Relaxed structures: Zn3Al5

The amount of Mg in Zn3Al5 was varied, by putting it in place of one Zn atom (next to 9 Al and 3 Zn) in cells of 32 and 16 atoms. In each cell the atoms and the lattice relaxed.

Mg substituting for Zn (next to 9 Al and 3 Zn) in Zn3Al5 (P2/m), 8.33% Mg, relaxed in r2SCAN (VASP):
32
Lattice="-4.7984 5.622 -0.0543 -4.7984 -5.622 -0.0543 4.8473 0 9.3344" pbc="T T T"
Al -9.583 -0.002 -0.088
Al -4.784 -2.809 -0.033
Al -4.803 -0.013 -0.013
Al -2.389 1.406 0.007
Al -4.803 2.824 -0.013
Al -7.966 0.001 2.231
Al -3.167 -2.812 2.285
Zn -5.58 -1.405 2.256
Zn -0.781 -1.406 2.31
Al -3.171 -0.01 2.305
Zn -5.578 1.406 2.259
Zn -0.778 1.406 2.303
Al -3.171 2.821 2.305
Zn -2.383 -4.217 4.579
Zn -2.399 -1.445 4.628
Al -4.771 0.003 4.571
Al -0.021 -0.019 4.59
Zn -2.388 1.406 4.595
Al -4.771 2.808 4.571
Al -0.021 2.83 4.59
Zn -2.399 4.256 4.628
Al -1.502 -2.816 6.945
Zn -3.975 -1.405 6.921
Al -1.613 -0.023 6.924
Zn -3.951 1.406 6.92
Mg 0.838 1.406 6.945
Al -1.613 2.834 6.924
Zn 0.823 -1.406 6.976
Al 3.296 0.005 6.999
Al -2.332 1.406 9.245
Al -2.351 -1.421 9.251
Al 2.447 -1.39 9.305

Mg substituting for Zn (next to 9 Al and 3 Zn) in Zn3Al5 (P2/m), 8.33% Mg, relaxed in PBEsol (VASP):
32
Lattice="-4.8075 5.638 -0.0545 -4.8075 -5.638 -0.0545 4.8565 0 9.361" pbc="T T T"
Al -9.598 -0.004 -0.089
Al -4.79 -2.815 -0.034
Al -4.81 -0.014 -0.003
Al -2.391 1.41 0.007
Al -4.81 2.833 -0.003
Al -7.972 0.001 2.246
Al -3.164 -2.82 2.3
Zn -5.584 -1.406 2.27
Zn -0.776 -1.413 2.324
Al -3.163 -0.01 2.324
Zn -5.584 1.41 2.28
Zn -0.773 1.41 2.308
Al -3.163 2.829 2.324
Zn -2.388 -4.229 4.591
Zn -2.41 -1.454 4.636
Al -4.78 0.001 4.586
Al -0.028 -0.018 4.597
Zn -2.398 1.41 4.612
Al -4.78 2.818 4.586
Al -0.028 2.837 4.597
Zn -2.41 4.273 4.636
Zn -3.988 -1.409 6.936
Al -1.628 -0.025 6.929
Zn -3.961 1.41 6.935
Al -1.628 2.844 6.929
Al -1.51 -2.822 6.954
Zn 0.819 -1.41 6.991
Al 3.298 0.003 7.008
Mg 0.833 1.41 6.962
Al -2.353 -1.425 9.276
Al 2.455 -1.394 9.331
Al -2.333 1.41 9.27

Mg substituting for Zn (next to 9 Al and 3 Zn) in Zn3Al5 (P2/m), 16.7% Mg, relaxed in r2SCAN (VASP):
16
Lattice="-4.8922 2.8043 0.0008 4.8922 2.8043 -0.0008 0.0594 -2.8043 -9.2409" pbc="T T T"
Al -2.359 -1.402 -9.189
Al 0.074 0 -9.19
Al 0.074 2.804 -9.19
Zn -0.749 -1.402 -6.946
Al -3.182 -0.001 -6.912
Al 1.711 0.001 -6.913
Zn -0.753 1.402 -6.938
Al -0.028 0.002 -4.685
Zn -2.452 1.402 -4.658
Al -0.028 2.802 -4.685
Zn 2.411 1.402 -4.593
Zn 0.807 1.402 -2.3
Al -1.595 2.798 -2.312
Al 3.297 2.81 -2.313
Mg 0.851 4.206 -2.332
Al 2.455 1.402 -0.016

Mg substituting for Zn (next to 9 Al and 3 Zn) in Zn3Al5 (P2/m), 16.7% Mg, relaxed in PBEsol (VASP):
16
Lattice="-4.9073 2.8099 0.0095 4.9073 2.8099 -0.0095 0.0761 -2.8099 -9.2762" pbc="T T T"
Al -2.337 -1.405 -9.219
Al 0.104 0.001 -9.221
Al 0.104 2.809 -9.221
Zn -0.726 -1.405 -6.973
Zn -0.731 1.405 -6.967
Al -3.16 -0.002 -6.916
Al 1.748 0.002 -6.926
Al -0.043 0.002 -4.711
Zn -2.465 1.405 -4.665
Al -0.043 2.808 -4.711
Zn 2.396 1.405 -4.603
Zn 0.809 1.405 -2.314
Al -1.601 2.805 -2.33
Al 3.306 2.815 -2.339
Mg 0.852 4.215 -2.347
Al -2.435 4.215 -0.012
